Relaxed structures: MgCN2

A uniaxial stress strained MgCN2 along [11-20]. Positive strain is tensile. The atoms and the rest of the lattice relaxed, so that the only stress is the imposed one.

MgCN2 (R-3m), -0.8% uniaxial strain along [11-20], relaxed in HSE06 (VASP):
{"group": "C2/m", "cell": {"a": 5.677, "b": 3.244, "c": 5.08, "beta": 112.15}, "sites": [["C", "2d", 0, 0.5, 0.5], ["Mg", "2a", 0, 0, 0], ["N", "4i", 0.0854, 0.5, 0.7596]]}

MgCN2 (R-3m), -0.8% uniaxial strain along [11-20], relaxed in PBEsol (Quantum ESPRESSO):
{"group": "C2/m", "cell": {"a": 5.66, "b": 3.233, "c": 5.113, "beta": 112.54}, "sites": [["C", "2d", 0, 0.5, 0.5], ["Mg", "2a", 0, 0, 0], ["N", "4i", 0.0833, 0.5, 0.7604]]}

MgCN2 (R-3m), -0.8% uniaxial strain along [11-20], relaxed in r2SCAN (VASP):
{"group": "C2/m", "cell": {"a": 5.652, "b": 3.229, "c": 5.093, "beta": 112.3}, "sites": [["C", "2d", 0, 0.5, 0.5], ["Mg", "2a", 0, 0, 0], ["N", "4i", 0.0844, 0.5, 0.76]]}

MgCN2 (R-3m), -1.6% uniaxial strain along [11-20], relaxed in HSE06 (VASP):
{"group": "C2/m", "cell": {"a": 5.69, "b": 3.218, "c": 5.095, "beta": 112.43}, "sites": [["C", "2d", 0, 0.5, 0.5], ["Mg", "2a", 0, 0, 0], ["N", "4i", 0.0842, 0.5, 0.7593]]}

MgCN2 (R-3m), -1.6% uniaxial strain along [11-20], relaxed in PBEsol (Quantum ESPRESSO):
{"group": "C2/m", "cell": {"a": 5.673, "b": 3.207, "c": 5.138, "beta": 113.13}, "sites": [["C", "2d", 0, 0.5, 0.5], ["Mg", "2a", 0, 0, 0], ["N", "4i", 0.0807, 0.5, 0.76]]}

MgCN2 (R-3m), -1.6% uniaxial strain along [11-20], relaxed in r2SCAN (VASP):
{"group": "C2/m", "cell": {"a": 5.665, "b": 3.203, "c": 5.114, "beta": 112.78}, "sites": [["C", "2d", 0, 0.5, 0.5], ["Mg", "2a", 0, 0, 0], ["N", "4i", 0.0823, 0.5, 0.7596]]}

MgCN2 (R-3m), -2.4% uniaxial strain along [11-20], relaxed in HSE06 (VASP):
{"group": "C2/m", "cell": {"a": 5.703, "b": 3.192, "c": 5.108, "beta": 112.66}, "sites": [["C", "2d", 0, 0.5, 0.5], ["Mg", "2a", 0, 0, 0], ["N", "4i", 0.0833, 0.5, 0.759]]}

MgCN2 (R-3m), -2.4% uniaxial strain along [11-20], relaxed in PBEsol (Quantum ESPRESSO):
{"group": "C2/m", "cell": {"a": 5.685, "b": 3.181, "c": 5.158, "beta": 113.6}, "sites": [["C", "2d", 0, 0.5, 0.5], ["Mg", "2a", 0, 0, 0], ["N", "4i", 0.0786, 0.5, 0.7595]]}

MgCN2 (R-3m), -2.4% uniaxial strain along [11-20], relaxed in r2SCAN (VASP):
{"group": "C2/m", "cell": {"a": 5.678, "b": 3.177, "c": 5.132, "beta": 113.16}, "sites": [["C", "2d", 0, 0.5, 0.5], ["Mg", "2a", 0, 0, 0], ["N", "4i", 0.0807, 0.5, 0.7592]]}

MgCN2 (R-3m), -2.4% uniaxial strain along [11-20], other dimensions held, relaxed in HSE06 (VASP):
{"group": "C2/m", "cell": {"a": 5.664, "b": 3.192, "c": 5.066, "beta": 111.88}, "sites": [["C", "2d", 0, 0.5, 0.5], ["Mg", "2a", 0, 0, 0], ["N", "4i", 0.0867, 0.5, 0.7595]]}

MgCN2 (R-3m), -2.4% uniaxial strain along [11-20], other dimensions held, relaxed in PBEsol (Quantum ESPRESSO):
{"group": "C2/m", "cell": {"a": 5.646, "b": 3.181, "c": 5.081, "beta": 111.74}, "sites": [["C", "2d", 0, 0.5, 0.5], ["Mg", "2a", 0, 0, 0], ["N", "4i", 0.0874, 0.5, 0.7604]]}

MgCN2 (R-3m), -2.4% uniaxial strain along [11-20], other dimensions held, relaxed in r2SCAN (VASP):
{"group": "C2/m", "cell": {"a": 5.639, "b": 3.177, "c": 5.07, "beta": 111.76}, "sites": [["C", "2d", 0, 0.5, 0.5], ["Mg", "2a", 0, 0, 0], ["N", "4i", 0.0871, 0.5, 0.7599]]}
